Computed properties of MgTaAg6 (P4/mmm)

MgTaAg6 was derived from MgTaPd6 (P4/mmm) by replacing Pd by Ag.

Method
The geometry is from PBEsol (420 eV cutoff) under symmetry constraints. Values from the hybrid HSE06, the machine-learned potential SevenNet-0 and r2SCAN follow a separate relaxation.

Computing times, on virtual CPUs of a shared AMD EPYC server
Method | k-points | One run
PBEsol | 10×10×5 | 37 s on 1 CPU
r2SCAN | 10×10×5 | 30 s on 1 CPU
HSE06 | 8×8×4 | 44 s on 6 CPUs
SevenNet-0 | n/a | under 1 s on 1 CPU
One run is the wall time to compute the 8-atom cell from scratch, at fixed geometry with those k-points, plus any analysis of its bands, orbitals and charges, which differs between methods.

PBEsol: This metal's shear constants change too much with the k-mesh or smearing to give. HSE06 tends to make a metal's bands too wide and its moments too large, so a GGA is often nearer to measurement. The density of states is a broadened average over interpolated bands, and can be 20% or more from the value at the Fermi level itself.

Structure
The crystal is tetragonal (P4/mmm). Its primitive cell in POSCAR format:
MgTaAg6
1.0
4.0678 0 0
0 4.0678 0
0 0 8.244
Mg Ag Ta
1 6 1
Direct
0 0 0
0.5 0.5 0
0.5 0.5 0.5
0 0.5 0.2536
0 0.5 0.7464
0.5 0 0.2536
0.5 0 0.7464
0 0 0.5

Properties
Formation energy (eV/atom): PBEsol gives 0.187, HSE06 gives 0.268, SevenNet-0 gives 0.120, r2SCAN gives 0.251
Volume per atom (Å³): PBEsol gives 17.05, HSE06 gives 17.83, SevenNet-0 gives 17.98, r2SCAN gives 17.52
Bulk modulus (GPa): PBEsol gives 116, SevenNet-0 gives 93
Density of states at E_F (states/eV per atom): PBEsol gives 0.65, HSE06 gives 0.52, r2SCAN gives 0.60
Highest phonon at Γ (cm⁻¹): PBEsol gives 223, HSE06 gives 208, SevenNet-0 gives 210, r2SCAN gives 215

It has no band gap in PBEsol, and the states at the Fermi level are mainly Ta d. It has none in HSE06 either.

Stability
At 0 K, PBEsol finds no imaginary vibration at the zone centre. In PBEsol it is unstable against its elements.